Relaxed structures: Cr2AgTe4

In Cr2AgTe4, one Ag atom in 4 was replaced by Li or Bi. All runs used one cell of 28 atoms, in which the atoms and the lattice relaxed.

Cr2AgTe4 (I41/amd), spin-polarized, relaxed in PBEsol (VASP):
{"group": "I4_1/amd", "origin": 2, "cell": {"a": 7.971, "c": 11.294}, "sites": [["Ag", "4a", 0, 0.25, 0.875], ["Cr", "8d", 0, 0, 0.5], ["Te", "16h", 0, 0.0244, 0.2626]]}

Li substituting for Ag in Cr2AgTe4 (I41/amd), 1 in 4, spin-polarized, relaxed in PBEsol (VASP):
{"group": "P-4m2", "cell": {"a": 7.963, "c": 11.281}, "sites": [["Ag", "1c", 0.5, 0.5, 0.5], ["Ag", "2g", 0, 0.5, 0.2497], ["Cr", "4j", 0, 0.2504, 0.6261], ["Cr", "4k", 0.2472, 0.5, 0.8745], ["Li", "1a", 0, 0, 0], ["Te", "4j", 0, 0.226, 0.3879], ["Te", "4j", 0, 0.2711, 0.8639], ["Te", "4k", 0.2257, 0.5, 0.6374], ["Te", "4k", 0.2752, 0.5, 0.1126]]}

Bi substituting for Ag in Cr2AgTe4 (I41/amd), 1 in 4, spin-polarized, relaxed in PBEsol (VASP):
{"group": "P-4m2", "cell": {"a": 8.089, "c": 11.412}, "sites": [["Ag", "1c", 0.5, 0.5, 0.5], ["Ag", "2g", 0, 0.5, 0.2492], ["Bi", "1a", 0, 0, 0], ["Cr", "4j", 0, 0.2507, 0.6172], ["Cr", "4k", 0.2595, 0.5, 0.872], ["Te", "4j", 0, 0.2231, 0.3847], ["Te", "4j", 0, 0.2936, 0.8502], ["Te", "4k", 0.2247, 0.5, 0.6332], ["Te", "4k", 0.2741, 0.5, 0.1108]]}
